Crystal record: Cu3In2Bi (Amm2)

This crystal was derived from Cu3In2Sn (Amm2; itself made from In by substitution) by replacing Sn by Bi.

The geometry is from r2SCAN (VASP, 500 eV cutoff) under symmetry constraints. Values from PBEsol (GPAW) and the machine-learned potential SevenNet-0 follow a separate relaxation.

Computing times, on virtual CPUs of a shared Intel Xeon server
Method | k-points | One run
r2SCAN (VASP) | 9×10×10 | not given
r2SCAN (GPAW) | 9×10×10 | 5.2 min on 8 CPUs
PBEsol (GPAW) | 9×10×10 | 2.5 min on 8 CPUs
SevenNet-0 | n/a | under 1 s on 1 CPU
One run is the wall time to compute the 6-atom cell from scratch, at fixed geometry with those k-points, plus any analysis of its bands, orbitals and charges, which differs between methods.

A machine-learned potential finds that this structure, once disturbed, distorts and gains at least 72 meV per atom. The density of states is a broadened average over interpolated bands, and can be 20% or more from the value at the Fermi level itself. The k-mesh alone can make changes of about 3% in the density of states, so its trend here is hardly resolved.

The crystal is orthorhombic (Amm2). Its primitive cell in extended XYZ format, in Å:
6
Lattice="4.2381 0 0 0 2.119 6.566 0 -2.119 6.566" pbc="T T T"
Cu 0 0 13.038
Cu 2.119 0 6.487
Cu 2.119 0 11.792
In 2.119 0 1.715
In 0 0 8.377
Bi 0 0 4.553

Formation energy (eV/atom): r2SCAN gives 0.173, PBEsol gives 0.149, SevenNet-0 gives 0.143
Volume per atom (Å³): r2SCAN gives 19.66, PBEsol gives 18.97, SevenNet-0 gives 20.31
Density of states at E_F (states/eV per atom): r2SCAN gives 0.33, PBEsol gives 0.34

It has no band gap in r2SCAN.

At 0 K, SevenNet-0 finds almost no stiffness against one strain. In r2SCAN it is unstable against its elements.